Relaxed structures: SnSb2Te4

A uniaxial stress strained SnSb2Te4 along [001]. Positive strain is tensile. Indices refer to the conventional cell of the ordered crystal (I-4m2). The atoms and the rest of the lattice relaxed, so that the only stress is the imposed one.

SnSb2Te4 (I-4m2), -1% uniaxial strain along [001], relaxed in PBEsol (VASP):
{"group": "I-4m2", "cell": {"a": 6.118, "c": 12.072}, "sites": [["Sb", "2b", 0, 0, 0.5], ["Sb", "2d", 0, 0.5, 0.75], ["Sn", "2a", 0, 0, 0], ["Te", "4e", 0, 0, 0.252], ["Te", "4f", 0, 0.5, 0.0029]]}

SnSb2Te4 (I-4m2), -2% uniaxial strain along [001], relaxed in PBEsol (VASP):
{"group": "I-4m2", "cell": {"a": 6.12, "c": 11.95}, "sites": [["Sb", "2b", 0, 0, 0.5], ["Sb", "2d", 0, 0.5, 0.75], ["Sn", "2a", 0, 0, 0], ["Te", "4e", 0, 0, 0.2516], ["Te", "4f", 0, 0.5, 0.0054]]}

SnSb2Te4 (I-4m2), -3% uniaxial strain along [001], relaxed in PBEsol (VASP):
{"group": "I-4m2", "cell": {"a": 6.125, "c": 11.828}, "sites": [["Sb", "2b", 0, 0, 0.5], ["Sb", "2d", 0, 0.5, 0.75], ["Sn", "2a", 0, 0, 0], ["Te", "4e", 0, 0, 0.251], ["Te", "4f", 0, 0.5, 0.0079]]}

SnSb2Te4 (I-4m2), -3% uniaxial strain along [001], other dimensions held, relaxed in PBEsol (VASP):
{"group": "I-4m2", "cell": {"a": 6.115, "c": 11.828}, "sites": [["Sb", "2b", 0, 0, 0.5], ["Sb", "2d", 0, 0.5, 0.75], ["Sn", "2a", 0, 0, 0], ["Te", "4e", 0, 0, 0.251], ["Te", "4f", 0, 0.5, 0.008]]}
